Relaxed structures: WMoGeSi3

Films of WMoGeSi3 with (110) faces were cut to different thicknesses. Each has the bulk's composition, and bare surfaces. The in-plane lattice was held at the bulk's, and all atoms relaxed.

The (110) surface of WMoGeSi3 (P4mm), 4.6 Å film, relaxed in PBE (GPAW):
12
Lattice="7.9866 0 0 0 4.5993 0 0 0 15.2995" pbc="T T F"
Si 2.652 2.3 6.325
Si 5.218 2.3 6.3
Ge 6.7 0 6.488
Mo 0.069 2.3 6.514
Si 1.36 0 6.65
W 3.967 0 6.772
W 3.967 2.3 8.528
Si 1.36 2.3 8.65
Mo 0.069 0 8.785
Ge 6.7 2.3 8.811
Si 2.652 0 8.975
Si 5.218 0 8.999

The (110) surface of WMoGeSi3 (P4mm), 6.9 Å film, relaxed in PBE (GPAW):
18
Lattice="7.9866 0 0 0 4.5993 0 0 0 17.599" pbc="T T F"
Ge 6.755 0 6.318
Si 5.147 2.3 6.402
Si 2.656 2.3 6.49
Si 1.362 0 6.577
Mo 0.082 2.3 6.609
W 3.958 0 6.667
Mo 0.03 0 8.799
Si 2.661 0 8.799
Si 5.302 0 8.799
Si 1.339 2.3 8.799
W 3.973 2.3 8.799
Ge 6.675 2.3 8.799
W 3.958 0 10.932
Si 1.362 0 11.022
Mo 0.082 2.3 10.99
Si 2.656 2.3 11.109
Si 5.147 2.3 11.197
Ge 6.755 0 11.281

The (110) surface of WMoGeSi3 (P4mm), 9.2 Å film, relaxed in PBE (GPAW):
24
Lattice="7.9866 0 0 0 4.5993 0 0 0 19.8985" pbc="T T F"
Ge 6.757 0 6.297
Si 5.132 2.3 6.394
Si 2.663 2.3 6.52
Si 1.36 0 6.575
Mo 0.092 2.3 6.594
W 3.947 0 6.651
Ge 6.67 2.3 8.743
Mo 0.039 0 8.814
Si 2.657 0 8.817
Si 5.295 0 8.765
Si 1.342 2.3 8.796
W 3.978 2.3 8.837
Si 1.342 0 11.102
W 3.978 0 11.062
Mo 0.039 2.3 11.084
Si 2.657 2.3 11.081
Si 5.295 2.3 11.133
Ge 6.67 0 11.155
W 3.947 2.3 13.247
Mo 0.092 0 13.304
Si 1.36 2.3 13.323
Si 2.663 0 13.379
Si 5.132 0 13.505
Ge 6.757 2.3 13.602
